Relaxed structures: Nb3MoN4

A uniaxial stress strained Nb3MoN4 along [010]. Positive strain is tensile. Indices refer to the conventional cell of the ordered crystal (Pmm2). On the hexagonal axes of the simpler crystal in which Nb and Mo aren't told apart, [010] is of the type <0001>. The atoms and the rest of the lattice relaxed, so that the only stress is the imposed one.

Nb3MoN4 (Pmm2), +1.5% uniaxial strain along [010], relaxed in r2SCAN (VASP):
{"group": "Pmm2", "cell": {"a": 2.931, "b": 5.802, "c": 5.059}, "sites": [["Mo", "1c", 0.5, 0, 0.8331], ["N", "2g", 0, 0.2465, 0.6677], ["N", "2h", 0.5, 0.2467, 0.1658], ["Nb", "1a", 0, 0, 0.3338], ["Nb", "1b", 0, 0.5, 0.3325], ["Nb", "1d", 0.5, 0.5, 0.8337]]}

Nb3MoN4 (Pmm2), +1.5% uniaxial strain along [010], relaxed in PBEsol (VASP):
{"group": "Pmm2", "cell": {"a": 2.911, "b": 5.762, "c": 5.027}, "sites": [["Mo", "1c", 0.5, 0, 0.8333], ["N", "2g", 0, 0.2463, 0.6679], ["N", "2h", 0.5, 0.2468, 0.1654], ["Nb", "1a", 0, 0, 0.3336], ["Nb", "1b", 0, 0.5, 0.3326], ["Nb", "1d", 0.5, 0.5, 0.8337]]}

Nb3MoN4 (Pmm2), +3% uniaxial strain along [010], relaxed in r2SCAN (VASP):
{"group": "Pmm2", "cell": {"a": 2.924, "b": 5.888, "c": 5.043}, "sites": [["Mo", "1c", 0.5, 0, 0.8329], ["N", "2g", 0, 0.2461, 0.6676], ["N", "2h", 0.5, 0.2464, 0.1659], ["Nb", "1a", 0, 0, 0.3339], ["Nb", "1b", 0, 0.5, 0.3325], ["Nb", "1d", 0.5, 0.5, 0.8337]]}

Nb3MoN4 (Pmm2), +3% uniaxial strain along [010], relaxed in PBEsol (VASP):
{"group": "Pmm2", "cell": {"a": 2.902, "b": 5.847, "c": 5.011}, "sites": [["Mo", "1c", 0.5, 0, 0.8332], ["N", "2g", 0, 0.2458, 0.6679], ["N", "2h", 0.5, 0.2465, 0.1655], ["Nb", "1a", 0, 0, 0.3338], ["Nb", "1b", 0, 0.5, 0.3326], ["Nb", "1d", 0.5, 0.5, 0.8338]]}

Nb3MoN4 (Pmm2), +4.5% uniaxial strain along [010], relaxed in r2SCAN (VASP):
{"group": "Pmm2", "cell": {"a": 2.916, "b": 5.974, "c": 5.03}, "sites": [["Mo", "1c", 0.5, 0, 0.8328], ["N", "2g", 0, 0.2456, 0.6675], ["N", "2h", 0.5, 0.246, 0.1659], ["Nb", "1a", 0, 0, 0.3341], ["Nb", "1b", 0, 0.5, 0.3325], ["Nb", "1d", 0.5, 0.5, 0.8338]]}

Nb3MoN4 (Pmm2), +4.5% uniaxial strain along [010], relaxed in PBEsol (VASP):
{"group": "Pmm2", "cell": {"a": 2.894, "b": 5.932, "c": 4.997}, "sites": [["Mo", "1c", 0.5, 0, 0.8331], ["N", "2g", 0, 0.2454, 0.6678], ["N", "2h", 0.5, 0.2462, 0.1655], ["Nb", "1a", 0, 0, 0.3339], ["Nb", "1b", 0, 0.5, 0.3326], ["Nb", "1d", 0.5, 0.5, 0.8338]]}

Nb3MoN4 (Pmm2), +4.5% uniaxial strain along [010], other dimensions held, relaxed in r2SCAN (VASP):
{"group": "Pmm2", "cell": {"a": 2.939, "b": 5.974, "c": 5.076}, "sites": [["Mo", "1c", 0.5, 0, 0.8328], ["N", "2g", 0, 0.2458, 0.6674], ["N", "2h", 0.5, 0.2461, 0.166], ["Nb", "1a", 0, 0, 0.3341], ["Nb", "1b", 0, 0.5, 0.3325], ["Nb", "1d", 0.5, 0.5, 0.8338]]}

Nb3MoN4 (Pmm2), +4.5% uniaxial strain along [010], other dimensions held, relaxed in PBEsol (VASP):
{"group": "Pmm2", "cell": {"a": 2.919, "b": 5.932, "c": 5.044}, "sites": [["Mo", "1c", 0.5, 0, 0.8331], ["N", "2g", 0, 0.2455, 0.6677], ["N", "2h", 0.5, 0.2462, 0.1656], ["Nb", "1a", 0, 0, 0.3339], ["Nb", "1b", 0, 0.5, 0.3326], ["Nb", "1d", 0.5, 0.5, 0.8339]]}
